Relaxed structures: B5P3As2

The amount of S in B5P3As2 was varied, by putting it in place of one P atom (site 2 of 2) in cells of 50 and 20 atoms. In each cell the atoms and the lattice relaxed.

B5P3As2 (Imm2), relaxed in AM05 (Quantum ESPRESSO):
{"group": "Imm2", "cell": {"a": 3.268, "b": 16.344, "c": 4.618}, "sites": [["As", "4d", 0, 0.1981, 0.7475], ["B", "2b", 0, 0.5, 0.0081], ["B", "4d", 0, 0.0954, 0.0101], ["B", "4d", 0, 0.3047, 0.9853], ["P", "2a", 0, 0, 0.7533], ["P", "4d", 0, 0.4035, 0.7514]]}

B5P3As2 (Imm2), relaxed in LDA (CP2K):
{"group": "Imm2", "cell": {"a": 3.242, "b": 16.22, "c": 4.583}, "sites": [["As", "4d", 0, 0.1983, 0.7475], ["B", "2b", 0, 0.5, 0.0076], ["B", "4d", 0, 0.0956, 0.0096], ["B", "4d", 0, 0.3045, 0.9862], ["P", "2a", 0, 0, 0.7532], ["P", "4d", 0, 0.4032, 0.7514]]}

S substituting for P (site 2 of 2) in B5P3As2 (Imm2), 6.67% S, relaxed in r2SCAN (VASP):
50
Lattice="6.5679 0 4.6184 -3.286 0 9.2398 -4.9269 -8.1922 2.3107" pbc="T T T"
B -1.642 -3.203 2.248
B 1.64 0 2.351
As 0.001 -3.246 3.45
P -3.294 -6.615 3.473
P 0 0 3.482
P 3.28 0 3.483
B -0.005 -4.989 4.549
B -3.281 -4.991 4.551
B 0 -1.563 4.667
B 3.285 -1.56 4.668
As -1.643 -4.947 5.761
As 1.639 -4.946 5.759
P -1.639 -1.593 5.778
P 1.64 -1.592 5.777
P 4.924 -1.584 5.78
B -1.645 -3.205 6.864
B 1.642 -3.204 6.863
B -1.696 0 6.943
B 1.693 0 6.943
B -4.927 -6.63 6.977
B -1.642 -6.632 6.978
B 1.637 -6.626 6.977
B 4.929 0 6.964
P -3.287 -6.6 8.087
P -0.003 -6.608 8.091
As -3.288 -3.246 8.07
As -0.002 -3.25 8.063
As 3.284 -3.25 8.071
S -0.001 0 8.108
P 3.294 0 8.109
B -3.285 -4.988 9.173
B -0.001 -4.989 9.177
B -3.29 -1.566 9.288
B -0.002 -1.581 9.303
B 3.284 -1.563 9.287
As -4.929 -4.943 10.374
As -1.643 -4.943 10.381
As 1.642 -4.946 10.379
P -1.653 -1.577 10.402
P 1.648 -1.576 10.401
B -1.64 -3.202 11.48
B 1.636 -3.203 11.478
B -4.929 -6.611 11.614
B -1.642 -6.63 11.598
B 1.638 0 11.589
P -3.279 -6.616 12.712
P 0.002 -6.599 12.707
As -0.002 -3.245 12.69
P 3.271 0 12.73
B -0.004 -4.988 13.793

S substituting for P (site 2 of 2) in B5P3As2 (Imm2), 6.67% S, relaxed in PBEsol (GPAW):
50
Lattice="6.5513 0 4.6056 -3.278 0 9.2146 -4.9146 -8.1725 2.3045" pbc="T T T"
B -1.638 -3.196 2.24
B 1.636 0 2.346
As 0.001 -3.237 3.441
P -3.285 -6.603 3.461
P -0.001 0 3.471
P 3.272 0 3.472
B -3.271 -4.98 4.536
B -0.006 -4.979 4.534
B 0 -1.559 4.654
B 3.275 -1.555 4.657
As -1.64 -4.937 5.747
As 1.634 -4.937 5.744
P -1.632 -1.587 5.763
P 1.634 -1.586 5.761
P 4.911 -1.578 5.764
B -1.641 -3.197 6.844
B 1.638 -3.196 6.842
B -1.674 0 6.935
B 1.672 0 6.935
B 4.914 0 6.946
B -4.914 -6.614 6.958
B -1.639 -6.618 6.962
B 1.632 -6.611 6.959
As -3.28 -3.236 8.049
As -0.002 -3.24 8.042
P -3.281 -6.587 8.066
P -0.004 -6.594 8.068
As 3.276 -3.24 8.051
S -0.001 0 8.081
P 3.283 0 8.086
B -3.277 -4.976 9.147
B -0.001 -4.977 9.15
B -3.283 -1.561 9.264
B -0.002 -1.568 9.271
B 3.277 -1.557 9.264
As -4.916 -4.932 10.347
As -1.638 -4.932 10.355
As 1.638 -4.935 10.351
P -1.649 -1.569 10.371
P 1.644 -1.569 10.371
B -1.635 -3.192 11.446
B 1.631 -3.194 11.444
B -4.917 -6.605 11.576
B -1.637 -6.616 11.569
B 1.636 0 11.559
P -3.271 -6.604 12.676
P 0.005 -6.586 12.673
As -0.003 -3.235 12.657
P 3.265 0 12.694
B -0.004 -4.975 13.754

S substituting for P (site 2 of 2) in B5P3As2 (Imm2), 6.67% S, relaxed in LDA (CP2K):
50
Lattice="6.498 0 4.5691 -3.251 0 9.1411 -4.8745 -8.1067 2.286" pbc="T T T"
B -1.625 -3.172 2.225
B 1.623 0 2.325
P -3.258 -6.547 3.434
As 0.001 -3.213 3.413
P -0.001 0 3.443
P 3.246 0 3.444
B -3.245 -4.938 4.502
B -0.006 -4.937 4.5
B 0 -1.548 4.616
B 3.249 -1.544 4.619
As -1.626 -4.895 5.701
As 1.621 -4.895 5.698
P -1.619 -1.577 5.717
P 1.621 -1.576 5.715
P 4.871 -1.569 5.718
B -1.627 -3.173 6.791
B 1.625 -3.172 6.79
B -4.874 -6.558 6.902
B -1.626 -6.563 6.905
B 1.619 -6.556 6.903
B -1.658 0 6.879
B 1.656 0 6.88
B 4.874 0 6.889
P -3.254 -6.531 8.001
P -0.003 -6.538 8.004
As -3.253 -3.212 7.984
As -0.002 -3.216 7.977
As 3.25 -3.216 7.986
S -0.001 0 8.016
P 3.256 0 8.021
B -3.25 -4.935 9.076
B -0.001 -4.935 9.08
B -3.256 -1.55 9.189
B -0.002 -1.556 9.195
B 3.251 -1.546 9.19
As -4.876 -4.89 10.263
As -1.625 -4.891 10.272
As 1.625 -4.893 10.268
P -1.635 -1.56 10.289
P 1.631 -1.56 10.289
B -1.621 -3.169 11.357
B 1.618 -3.17 11.355
B -4.877 -6.551 11.481
B -1.624 -6.56 11.476
B 1.623 0 11.465
P -3.243 -6.547 12.575
P 0.005 -6.529 12.572
As -0.003 -3.211 12.556
P 3.239 0 12.593
B -0.004 -4.934 13.646

S substituting for P (site 2 of 2) in B5P3As2 (Imm2), 16.7% S, relaxed in r2SCAN (VASP):
20
Lattice="3.3 0 -4.6209 3.2965 0 4.6185 -1.6483 -8.1692 -2.3093" pbc="T T T"
B 3.301 -1.559 -4.561
As 1.649 -4.936 -3.498
B 1.644 -3.198 -2.383
B 4.949 -6.611 -2.252
B 1.647 -6.599 -2.239
P 3.3 -6.588 -1.153
As 0.003 -3.236 -1.168
As 3.298 -3.234 -1.189
P 0 -6.59 -1.149
S 3.297 0 -1.123
B 0.006 -4.975 -0.069
B 3.292 -4.971 -0.073
B 3.295 -1.57 0.07
As 1.651 -4.933 1.141
P 1.648 -1.579 1.16
P 4.948 -1.581 1.156
B 1.655 -3.194 2.241
B 1.732 0 2.321
B 4.865 0 2.321
P 3.297 0 3.497

S substituting for P (site 2 of 2) in B5P3As2 (Imm2), 16.7% S, relaxed in PBEsol (GPAW):
20
Lattice="3.2892 0 -4.605 3.2859 0 4.6027 -1.643 -8.1457 -2.3014" pbc="T T T"
B 3.29 -1.554 -4.545
As 1.644 -4.926 -3.484
B 1.638 -3.189 -2.377
B 1.642 -6.591 -2.234
B 4.933 -6.591 -2.244
P 3.292 -6.573 -1.15
As 0.002 -3.226 -1.164
As 3.287 -3.22 -1.183
P -0.004 -6.576 -1.146
S 3.287 0 -1.128
B 0.007 -4.962 -0.072
B 3.281 -4.956 -0.076
B 3.285 -1.555 0.068
As 1.645 -4.92 1.137
P 1.639 -1.57 1.155
P 4.935 -1.573 1.151
B 1.65 -3.184 2.23
B 1.7 0 2.328
B 4.873 0 2.327
P 3.287 0 3.485

S substituting for P (site 2 of 2) in B5P3As2 (Imm2), 16.7% S, relaxed in AM05 (Quantum ESPRESSO):
20
Lattice="3.2876 0 -4.6024 3.2843 0 4.6002 -1.6422 -8.1417 -2.3001" pbc="T T T"
B 3.289 -1.552 -4.541
As 1.643 -4.924 -3.483
B 1.637 -3.186 -2.378
B 1.641 -6.591 -2.232
B 4.931 -6.59 -2.241
As 0.002 -3.223 -1.164
As 3.286 -3.218 -1.183
P -0.003 -6.574 -1.145
P 3.291 -6.572 -1.15
S 3.286 0 -1.127
B 0.007 -4.961 -0.073
B 3.279 -4.956 -0.078
B 3.283 -1.551 0.069
As 1.645 -4.918 1.137
P 1.639 -1.567 1.155
P 4.933 -1.57 1.15
B 1.649 -3.18 2.227
B 1.7 0 2.328
B 4.87 0 2.327
P 3.285 0 3.484

S substituting for P (site 2 of 2) in B5P3As2 (Imm2), 16.7% S, relaxed in LDA (CP2K):
20
Lattice="3.2621 0 -4.5682 3.2596 0 4.5665 -1.6298 -8.0814 -2.2833" pbc="T T T"
B 3.263 -1.544 -4.51
As 1.631 -4.884 -3.457
B 1.625 -3.166 -2.355
B 1.629 -6.537 -2.218
B 4.893 -6.538 -2.227
As 0.002 -3.203 -1.155
As 3.26 -3.197 -1.174
P -0.004 -6.52 -1.137
P 3.266 -6.518 -1.14
S 3.261 0 -1.12
B 0.007 -4.921 -0.069
B 3.254 -4.916 -0.072
B 3.258 -1.544 0.066
As 1.632 -4.879 1.128
P 1.626 -1.561 1.147
P 4.895 -1.564 1.143
B 1.637 -3.16 2.214
B 1.685 0 2.308
B 4.835 0 2.307
P 3.26 0 3.457
